Relaxed structures from a DFT study of Al on Ga's site in GaN (P63mc); neutral

They can include metastable forms, forms that only their symmetry keeps from distorting, and reference structures, such as a clean host or a free molecule. Many lattices were held, and may come from another functional.

A supercell with the defect (1 Al, 35 Ga and 36 N atoms), relaxed in r2SCAN:
72
Lattice="9.567 0 0 4.7835 8.2853 0 0 0 10.3854" pbc="T T T"
Ga 3.184 1.843 -0.001
Ga 6.388 1.843 -0.001
Ga 4.786 4.605 0
Ga 7.979 4.599 -0.001
Ga 11.16 4.599 -0.001
Ga 6.377 7.374 -0.001
Ga 9.57 7.367 0.002
Ga 12.762 7.374 -0.001
N 9.564 1.839 1.899
N 3.187 1.839 1.956
N 6.375 1.839 1.956
N 4.781 4.6 1.957
N 7.97 4.601 1.956
N 11.159 4.601 1.956
N 6.375 7.362 1.956
N 9.564 7.362 1.958
N 12.753 7.362 1.956
Ga 1.585 0.922 2.585
Ga 4.781 0.919 2.597
Ga 7.977 0.922 2.585
Ga 3.186 3.68 2.597
Ga 6.376 3.68 2.597
Ga 9.564 3.672 2.585
Ga 4.781 6.442 2.596
Ga 7.969 6.442 2.597
Ga 11.159 6.442 2.597
N 1.594 0.924 4.545
N 7.978 0.924 4.545
N 9.57 3.681 4.545
N 4.786 0.924 4.555
N 3.191 3.684 4.554
N 6.381 3.684 4.554
N 4.786 6.447 4.554
N 7.975 6.446 4.555
N 11.165 6.446 4.555
Ga 3.189 1.842 5.192
Ga 6.383 1.842 5.192
Ga 9.57 1.844 5.192
Ga 4.786 4.605 5.192
Ga 7.977 4.604 5.193
Ga 11.162 4.604 5.193
Ga 6.38 7.37 5.193
Ga 9.57 7.367 5.193
Ga 12.759 7.37 5.192
N 9.564 1.839 7.146
N 4.781 4.601 7.149
N 9.564 7.362 7.15
N 3.183 1.837 7.152
N 6.378 1.837 7.152
N 7.973 4.599 7.152
N 11.156 4.599 7.152
N 6.376 7.366 7.152
N 12.753 7.366 7.152
Ga 1.588 0.921 7.8
Ga 4.781 0.918 7.789
Ga 7.974 0.921 7.8
Ga 3.186 3.68 7.789
Ga 6.375 3.68 7.789
Ga 9.564 3.676 7.8
Ga 4.781 6.442 7.789
Ga 7.97 6.442 7.789
Ga 11.159 6.442 7.789
N 4.786 0.924 9.747
N 3.192 3.685 9.745
N 6.381 3.685 9.745
N 4.786 6.446 9.745
N 7.975 6.446 9.747
N 11.165 6.446 9.747
N 1.557 0.946 9.764
N 8.016 0.946 9.764
N 9.57 3.638 9.764
Al 9.57 1.844 10.38

A supercell with the defect (1 Al, 95 Ga and 96 N atoms), relaxed in r2SCAN:
192
Lattice="12.756 0 0 6.378 11.047 0 0 0 15.5782" pbc="T T T"
Ga 3.179 1.841 -0.001
Ga 6.379 1.842 0
Ga 9.578 1.841 -0.001
Ga 4.784 4.603 0
Ga 7.974 4.603 0
Ga 11.168 4.595 -0.001
Ga 14.346 4.595 -0.001
Ga 6.379 7.366 0
Ga 9.568 7.365 0
Ga 12.757 7.364 0.001
Ga 15.946 7.365 0
Ga 7.969 10.137 -0.001
Ga 11.161 10.127 0.001
Ga 14.352 10.127 0.001
Ga 17.545 10.136 -0.001
N 12.755 1.84 1.899
N 3.188 1.841 1.956
N 6.377 1.84 1.956
N 9.567 1.84 1.956
N 4.783 4.602 1.956
N 7.971 4.602 1.956
N 11.161 4.602 1.955
N 14.349 4.602 1.956
N 6.377 7.364 1.957
N 9.567 7.364 1.956
N 12.755 7.364 1.957
N 15.944 7.364 1.956
N 7.971 10.126 1.955
N 11.161 10.126 1.957
N 14.35 10.126 1.957
N 17.539 10.126 1.956
Ga 1.586 0.924 2.585
Ga 4.782 0.92 2.596
Ga 7.973 0.92 2.596
Ga 11.168 0.924 2.585
Ga 3.188 3.682 2.595
Ga 6.377 3.682 2.597
Ga 9.566 3.682 2.595
Ga 12.755 3.673 2.585
Ga 4.783 6.444 2.596
Ga 7.972 6.444 2.596
Ga 11.161 6.443 2.596
Ga 14.349 6.442 2.596
Ga 6.377 9.205 2.595
Ga 9.566 9.206 2.596
Ga 12.755 9.205 2.597
Ga 15.945 9.206 2.596
N 1.592 0.923 4.544
N 11.165 0.923 4.544
N 12.757 3.679 4.544
N 4.784 0.921 4.552
N 7.974 0.921 4.552
N 3.19 3.683 4.551
N 6.379 3.683 4.553
N 9.568 3.683 4.551
N 4.784 6.445 4.553
N 7.973 6.445 4.553
N 11.162 6.444 4.552
N 14.351 6.444 4.552
N 6.379 9.206 4.551
N 9.568 9.207 4.552
N 12.757 9.206 4.554
N 15.946 9.207 4.553
Ga 3.188 1.841 5.189
Ga 6.379 1.842 5.193
Ga 9.569 1.841 5.189
Ga 12.757 1.842 5.192
Ga 4.784 4.603 5.193
Ga 7.974 4.603 5.193
Ga 11.163 4.602 5.189
Ga 14.35 4.602 5.189
Ga 6.379 7.366 5.193
Ga 9.568 7.365 5.193
Ga 12.757 7.365 5.193
Ga 15.945 7.365 5.193
Ga 7.973 10.129 5.189
Ga 11.162 10.127 5.193
Ga 14.351 10.127 5.193
Ga 17.541 10.129 5.189
N 3.187 1.84 7.147
N 6.377 1.84 7.15
N 9.567 1.84 7.147
N 12.755 1.841 7.148
N 4.782 4.602 7.15
N 7.972 4.602 7.15
N 11.161 4.602 7.147
N 14.349 4.602 7.147
N 6.377 7.365 7.15
N 9.567 7.364 7.15
N 12.755 7.364 7.15
N 15.944 7.364 7.15
N 7.972 10.127 7.147
N 11.161 10.126 7.15
N 14.35 10.126 7.15
N 17.539 10.127 7.147
Ga 1.594 0.92 7.789
Ga 4.782 0.92 7.789
Ga 7.973 0.92 7.789
Ga 11.161 0.92 7.789
Ga 3.187 3.681 7.789
Ga 6.377 3.682 7.789
Ga 9.567 3.681 7.789
Ga 12.755 3.682 7.789
Ga 4.783 6.444 7.789
Ga 7.972 6.444 7.789
Ga 11.161 6.443 7.789
Ga 14.35 6.443 7.789
Ga 6.377 9.207 7.789
Ga 9.566 9.206 7.789
Ga 12.755 9.205 7.789
Ga 15.945 9.206 7.789
N 1.595 0.921 9.745
N 4.783 0.922 9.747
N 7.974 0.922 9.747
N 11.162 0.921 9.745
N 3.189 3.682 9.747
N 6.379 3.683 9.746
N 9.569 3.682 9.747
N 12.757 3.683 9.745
N 4.784 6.445 9.746
N 7.973 6.445 9.746
N 11.162 6.444 9.747
N 14.351 6.444 9.747
N 6.379 9.208 9.747
N 9.567 9.207 9.747
N 12.757 9.206 9.746
N 15.947 9.207 9.747
Ga 3.188 1.841 10.389
Ga 6.379 1.842 10.386
Ga 9.569 1.841 10.389
Ga 12.757 1.842 10.385
Ga 4.784 4.603 10.385
Ga 7.974 4.603 10.385
Ga 11.164 4.602 10.389
Ga 14.35 4.602 10.388
Ga 6.379 7.366 10.385
Ga 9.568 7.365 10.386
Ga 12.757 7.365 10.386
Ga 15.946 7.365 10.386
Ga 7.973 10.129 10.389
Ga 11.162 10.127 10.386
Ga 14.351 10.127 10.386
Ga 17.54 10.129 10.389
N 3.185 1.839 12.347
N 6.377 1.84 12.343
N 9.569 1.839 12.347
N 12.755 1.84 12.339
N 4.783 4.602 12.342
N 7.972 4.602 12.342
N 11.164 4.6 12.347
N 14.347 4.6 12.347
N 6.377 7.364 12.342
N 9.567 7.364 12.343
N 12.755 7.364 12.342
N 15.944 7.364 12.343
N 7.972 10.129 12.347
N 11.161 10.126 12.342
N 14.35 10.126 12.342
N 17.539 10.129 12.347
Ga 1.59 0.923 12.993
Ga 4.782 0.92 12.983
Ga 7.973 0.92 12.983
Ga 11.165 0.922 12.993
Ga 3.189 3.682 12.983
Ga 6.377 3.682 12.982
Ga 9.566 3.682 12.983
Ga 12.756 3.677 12.993
Ga 4.783 6.444 12.982
Ga 7.972 6.444 12.982
Ga 11.161 6.443 12.983
Ga 14.349 6.443 12.983
Ga 6.377 9.205 12.983
Ga 9.566 9.206 12.983
Ga 12.755 9.205 12.982
Ga 15.944 9.206 12.983
N 4.779 0.922 14.939
N 7.978 0.922 14.94
N 3.19 3.683 14.938
N 6.379 3.683 14.938
N 9.568 3.683 14.938
N 4.784 6.445 14.938
N 7.973 6.445 14.938
N 11.164 6.44 14.94
N 14.349 6.44 14.94
N 6.379 9.207 14.938
N 9.564 9.211 14.94
N 12.757 9.206 14.939
N 15.949 9.21 14.94
N 1.553 0.946 14.956
N 11.204 0.945 14.956
N 12.757 3.634 14.956
Al 12.756 1.841 15.573

A supercell with the defect (1 Al, 35 Ga and 36 N atoms), relaxed in HSE06 with r2SCAN's correction to the forces for the k-mesh:
72
Lattice="9.5511 0 0 4.7755 8.2715 0 0 0 10.3603" pbc="T T T"
Ga 4.778 4.597 0
Ga 9.554 7.355 0.001
N 9.548 1.836 1.9
N 3.181 1.836 1.952
N 6.364 1.836 1.952
N 4.773 4.593 1.954
N 7.956 4.593 1.952
N 11.14 4.593 1.952
N 6.365 7.35 1.952
N 9.548 7.35 1.954
N 12.732 7.35 1.952
Ga 1.583 0.92 2.578
Ga 4.773 0.917 2.59
Ga 7.963 0.921 2.578
Ga 3.181 3.674 2.59
Ga 6.365 3.674 2.59
Ga 9.549 3.667 2.578
Ga 4.773 6.431 2.589
Ga 7.956 6.431 2.59
Ga 11.141 6.431 2.59
N 1.592 0.923 4.535
N 4.778 0.922 4.544
N 7.965 0.923 4.534
N 3.186 3.678 4.544
N 6.371 3.678 4.544
N 9.554 3.675 4.535
N 4.778 6.436 4.544
N 7.962 6.435 4.544
N 11.146 6.435 4.544
Ga 3.183 1.839 5.179
Ga 6.372 1.839 5.179
Ga 9.553 1.84 5.178
Ga 4.778 4.597 5.179
Ga 7.964 4.596 5.179
Ga 11.143 4.596 5.179
Ga 6.369 7.357 5.179
Ga 9.553 7.355 5.18
Ga 12.737 7.357 5.179
N 3.178 1.834 7.136
N 6.368 1.834 7.136
N 9.549 1.836 7.129
N 4.773 4.593 7.132
N 7.96 4.591 7.136
N 11.137 4.591 7.136
N 9.548 7.35 7.133
N 6.365 7.353 7.136
N 12.732 7.353 7.136
Ga 1.585 0.919 7.779
Ga 4.773 0.917 7.77
Ga 7.961 0.919 7.779
Ga 3.181 3.674 7.769
Ga 6.365 3.674 7.769
Ga 9.549 3.669 7.779
Ga 4.773 6.432 7.769
Ga 7.957 6.431 7.77
Ga 11.14 6.431 7.77
N 1.557 0.943 9.74
N 4.778 0.922 9.724
N 8 0.943 9.739
N 9.554 3.636 9.74
N 3.187 3.679 9.722
N 6.37 3.679 9.722
N 4.778 6.435 9.722
N 7.961 6.435 9.724
N 11.147 6.435 9.724
Ga 3.179 1.84 10.359
Ga 6.377 1.84 10.359
Al 9.554 1.841 10.355
Ga 7.965 4.591 10.359
Ga 11.142 4.591 10.359
Ga 6.366 7.361 10.359
Ga 12.741 7.361 10.359

A supercell with the defect (1 Al, 35 Ga and 36 N atoms), relaxed in PBEsol with r2SCAN's correction to the forces for the k-mesh:
72
Lattice="9.5416 0 0 4.7708 8.2633 0 0 0 10.3637" pbc="T T T"
Ga 3.177 1.838 0
Ga 6.37 1.838 0
Ga 4.774 4.593 0.001
Ga 7.958 4.588 0
Ga 11.131 4.588 0
Ga 9.544 7.348 0.002
Ga 6.361 7.354 0
Ga 12.728 7.354 0
N 9.539 1.833 1.902
N 3.178 1.833 1.952
N 6.358 1.833 1.952
N 4.768 4.588 1.953
N 7.948 4.588 1.952
N 11.129 4.588 1.952
N 6.358 7.342 1.952
N 9.539 7.342 1.953
N 12.719 7.342 1.952
Ga 1.581 0.919 2.581
Ga 4.768 0.916 2.592
Ga 7.955 0.919 2.581
Ga 3.177 3.67 2.591
Ga 6.358 3.67 2.591
Ga 9.539 3.663 2.582
Ga 4.768 6.425 2.591
Ga 7.948 6.424 2.592
Ga 11.129 6.424 2.592
N 1.591 0.922 4.536
N 4.774 0.921 4.544
N 7.957 0.922 4.536
N 3.183 3.675 4.544
N 6.365 3.675 4.544
N 9.545 3.672 4.536
N 4.774 6.43 4.544
N 7.954 6.429 4.545
N 11.136 6.429 4.545
Ga 3.181 1.838 5.182
Ga 6.366 1.838 5.182
Ga 9.544 1.839 5.182
Ga 4.774 4.593 5.182
Ga 7.956 4.592 5.182
Ga 11.133 4.592 5.182
Ga 9.544 7.348 5.183
Ga 6.364 7.35 5.182
Ga 12.725 7.35 5.182
N 3.175 1.832 7.136
N 6.361 1.832 7.136
N 9.539 1.833 7.132
N 4.768 4.588 7.133
N 7.951 4.587 7.136
N 11.126 4.587 7.136
N 6.358 7.345 7.136
N 9.539 7.342 7.134
N 12.719 7.345 7.136
Ga 1.585 0.917 7.783
Ga 4.768 0.916 7.774
Ga 7.952 0.917 7.783
Ga 3.178 3.67 7.773
Ga 6.358 3.67 7.773
Ga 9.539 3.667 7.783
Ga 4.768 6.425 7.773
Ga 7.949 6.425 7.774
Ga 11.129 6.425 7.774
N 1.559 0.941 9.74
N 4.774 0.922 9.726
N 7.989 0.941 9.74
N 9.545 3.636 9.74
N 3.184 3.675 9.724
N 6.364 3.675 9.724
N 4.774 6.429 9.724
N 7.954 6.429 9.726
N 11.136 6.429 9.726
Al 9.545 1.839 10.358
